Computed properties of NiAu4Ag (P4/mmm)

The starting structure is a calculated one from the Alexandria database (agm005904442).

r2SCAN: meta-GGA DFT (our DFT code), gave the structure
HSE06: hybrid DFT (our DFT code), at the r2SCAN geometry
PBEsol: plane-wave DFT (our DFT code), relaxed for itself
MACE-MPA-0: machine-learned potential, relaxed for itself

Computing times, on virtual CPUs of a shared AMD EPYC server
Method | k-points | One run
r2SCAN (our DFT code) | 14×14×4 | 66 s on 1 CPU
r2SCAN (VASP) | 14×14×4 | not given
PBEsol (our DFT code) | 14×14×4 | 32 s on 1 CPU
mBEEF (VASP) | 14×14×4 | not given
r2SCAN+rVV10 (our DFT code) | 14×14×4 | 46 s on 1 CPU
HSE06 (our DFT code) | 13×13×4 | 61 s on 12 CPUs
HSEsol (our DFT code) | 13×13×4 | 64 s on 12 CPUs
MACE-MPA-0 | n/a | under 1 s on 1 CPU
One run is the wall time to compute the 6-atom cell from scratch, at fixed geometry with those k-points, plus any analysis of its bands, orbitals and charges, which differs between methods.

The properties listed below are for a state with no moment on Ni. HSE06 tends to make a metal's bands too wide and its moments too large, so a GGA is often nearer to measurement. The density of states is a broadened average over interpolated bands, and can be 20% or more from the value at the Fermi level itself.

{"space_group": "P4/mmm (No. 123)", "abc_angstrom": [2.906, 2.906, 11.567], "angles": [90, 90, 90], "sites": [["Ni", "1a", 0, 0, 0], ["Ag", "1d", 0.5, 0.5, 0.5], ["Au", "2g", 0, 0, 0.3228], ["Au", "2h", 0.5, 0.5, 0.1424]]}

Property | Method and value
Formation energy (eV/atom) | r2SCAN gives 0.012, PBEsol gives 0.003, MACE-MPA-0 gives 0.013
Volume per atom (Å³) | r2SCAN gives 16.28, PBEsol gives 15.81, MACE-MPA-0 gives 16.83
Bulk modulus (GPa) | PBEsol gives 169, MACE-MPA-0 gives 125
Density of states at E_F (states/eV per atom) | r2SCAN gives 0.45, HSE06 gives 0.28, PBEsol gives 0.47
Shear modulus (GPa) | PBEsol gives 35, MACE-MPA-0 gives 29
Debye temperature from elasticity (K) | PBEsol gives 195, MACE-MPA-0 gives 178
Highest phonon at Γ (cm⁻¹) | PBEsol gives 220, MACE-MPA-0 gives 178

It has no band gap in r2SCAN. It has none in HSE06 or HSEsol either.

At 0 K, PBEsol finds no imaginary vibration at the zone centre.